Crystal record: TiCrTe2 (P-3m1)

TiCrTe2 was modelled from TiCrS2 (P-3m1) by replacing S by Te.

Method
We optimised the atoms and lattice with plane-wave PBE in Quantum ESPRESSO, keeping the symmetry. We then ran r2SCAN (GPAW) on the result. For comparison we relaxed it with the machine-learned potential MACE-MPA-0.

Computing times, on virtual CPUs of a shared server
Method | k-points | One run
PBE (Quantum ESPRESSO) | 13×13×6 | 5.1 min on 16 CPUs
r2SCAN (GPAW) | 13×13×6 | not given
MACE-MPA-0 | n/a | under 1 s on 1 CPU
One run is the wall time to compute the 4-atom cell from scratch, at fixed geometry with those k-points, plus any analysis of its bands, orbitals and charges, which differs between methods.

The density of states is a broadened average over interpolated bands, and can be 20% or more from the value at the Fermi level itself. The Fermi velocity is from interpolated bands, which at times puts it 10 to 20% too low. The spins were started parallel, and another order may lie lower.

Structure
The crystal is trigonal (P-3m1). Its primitive cell in fractional coordinates:
a, b, c = 4.026, 4.026, 6.446 Å; α, β, γ = 90°, 90°, 120°
Te 0.3333 0.6667 0.252
Te 0.6667 0.3333 0.748
Ti 0 0 0
Cr 0 0 0.5

Properties
Formation energy (eV/atom): PBE gives −0.355, MACE-MPA-0 gives −0.363
Spin moment per atom (μB): PBE gives 0.98, r2SCAN gives 1.23
Volume per atom (Å³): PBE gives 22.63, MACE-MPA-0 gives 22.70
Bulk modulus (GPa): MACE-MPA-0 gives 66
Density of states at E_F (states/eV per atom): PBE gives 0.60, r2SCAN gives 0.80
Mean Fermi velocity (10⁵ m/s): PBE gives 2.5, r2SCAN gives 2.6

It has no band gap in PBE, and the states at the Fermi level are mainly Ti d.

Stability
At 0 K, MACE-MPA-0 finds a vibration that is very soft or unstable.